Relaxed structures: Tl3NSe3

In Tl3NSe3, a fraction x of the Se atoms was replaced by S. Every composition used one cell of 7 atoms with 3 of these sites, and the atoms and the lattice relaxed.

Tl3NSe3 (R3m), relaxed in PBE (VASP):
{"group": "R3m", "cell": {"a": 9.869, "c": 6.919}, "sites": [["N", "3a", 0, 0, 0.2629], ["Se", "9b", 0.1084, 0.2168, 0.1743], ["Tl", "9b", 0.0783, 0.5391, 0.3751]]}

Tl3NSe3 (R3m), relaxed in LDA (CP2K):
{"group": "R3m", "cell": {"a": 9.421, "c": 6.531}, "sites": [["N", "3a", 0, 0, 0.2696], ["Se", "9b", 0.1076, 0.5538, 0.8461], ["Tl", "9b", 0.0865, 0.5432, 0.3677]]}

Tl3NSe2S (Cm), relaxed in LDA (CP2K) (doubtful: it relaxed to a cell whose proportions differ from the given one's by over 8%):
{"group": "Cm", "cell": {"a": 6.781, "b": 9.264, "c": 5.822, "beta": 118.31}, "sites": [["N", "2a", 0.2729, 0, 0.2352], ["S", "2a", 0.2376, 0, 0.9215], ["Se", "4b", 0.1502, 0.1714, 0.3184], ["Tl", "2a", 0.3015, 0.5, 0.4297], ["Tl", "4b", 0.1494, 0.317, 0.8439]]}

Tl3NSeS2 (Cm), relaxed in LDA (CP2K):
{"group": "Cm", "cell": {"a": 6.726, "b": 9.208, "c": 5.725, "beta": 118.09}, "sites": [["N", "2a", 0.2586, 0.5, 0.7272], ["S", "4b", 0.399, 0.341, 0.7363], ["Se", "2a", 0.1459, 0.5, 0.9946], ["Tl", "2a", 0.1589, 0, 0.5225], ["Tl", "4b", 0.3638, 0.1928, 0.1861]]}

Tl3NS3 (R3m), relaxed in LDA (CP2K):
{"group": "R3m", "cell": {"a": 9.159, "c": 6.365}, "sites": [["N", "3a", 0, 0, 0.2361], ["S", "9b", 0.107, 0.2139, 0.1861], ["Tl", "9b", 0.0826, 0.5413, 0.3721]]}
